Relaxed structures: TaSe2

In TaSe2, one Se atom in 24 (site 2 of 4) was replaced by P, Cl or Sb. All runs used one cell of 36 atoms, in which the atoms and the lattice relaxed.

P substituting for Se (site 2 of 4) in TaSe2 (P63mc), 1 in 24, relaxed in PBE+D3(BJ) (GPAW):
{"group": "P31m", "cell": {"a": 5.933, "c": 24.579}, "sites": [["P", "1a", 0, 0, 0.8077], ["Se", "1a", 0, 0, 0.938], ["Se", "2b", "1/3", "2/3", 0.8002], ["Se", "2b", "1/3", "2/3", 0.937], ["Se", "3c", 0, 0.3293, 0.6946], ["Se", "3c", 0, 0.3322, 0.558], ["Se", "3c", 0, 0.333, 0.0541], ["Se", "3c", 0, 0.3335, 0.1907], ["Se", "3c", 0, 0.6666, 0.441], ["Se", "3c", 0, 0.6667, 0.3044], ["Ta", "1a", 0, 0, 0.1227], ["Ta", "1a", 0, 0, 0.3726], ["Ta", "2b", "1/3", "2/3", 0.1225], ["Ta", "2b", "1/3", "2/3", 0.3725], ["Ta", "3c", 0, 0.6646, 0.6265], ["Ta", "3c", 0, 0.6675, 0.8676]]}

Cl substituting for Se (site 2 of 4) in TaSe2 (P63mc), 1 in 24, relaxed in PBE+D3(BJ) (GPAW):
{"group": "P31m", "cell": {"a": 5.919, "c": 25.001}, "sites": [["Cl", "1a", 0, 0, 0.8095], ["Se", "1a", 0, 0, 0.939], ["Se", "2b", "1/3", "2/3", 0.8049], ["Se", "2b", "1/3", "2/3", 0.9398], ["Se", "3c", 0, 0.3331, 0.69], ["Se", "3c", 0, 0.3333, 0.0564], ["Se", "3c", 0, 0.3333, 0.191], ["Se", "3c", 0, 0.3336, 0.5552], ["Se", "3c", 0, 0.6666, 0.3039], ["Se", "3c", 0, 0.6668, 0.4386], ["Ta", "1a", 0, 0, 0.1241], ["Ta", "1a", 0, 0, 0.3712], ["Ta", "2b", "1/3", "2/3", 0.1241], ["Ta", "2b", "1/3", "2/3", 0.3712], ["Ta", "3c", 0, 0.6635, 0.8729], ["Ta", "3c", 0, 0.667, 0.6227]]}

Sb substituting for Se (site 2 of 4) in TaSe2 (P63mc), 1 in 24, relaxed in PBE+D3(BJ) (GPAW):
{"group": "P31m", "cell": {"a": 5.943, "c": 24.618}, "sites": [["Sb", "1a", 0, 0, 0.7922], ["Se", "1a", 0, 0, 0.9359], ["Se", "2b", "1/3", "2/3", 0.8027], ["Se", "2b", "1/3", "2/3", 0.9407], ["Se", "3c", 0, 0.3279, 0.6929], ["Se", "3c", 0, 0.3311, 0.557], ["Se", "3c", 0, 0.3326, 0.0551], ["Se", "3c", 0, 0.3336, 0.1912], ["Se", "3c", 0, 0.6664, 0.4407], ["Se", "3c", 0, 0.6668, 0.3044], ["Ta", "1a", 0, 0, 0.1236], ["Ta", "1a", 0, 0, 0.3724], ["Ta", "2b", "1/3", "2/3", 0.1234], ["Ta", "2b", "1/3", "2/3", 0.3724], ["Ta", "3c", 0, 0.6576, 0.8714], ["Ta", "3c", 0, 0.664, 0.6252]]}
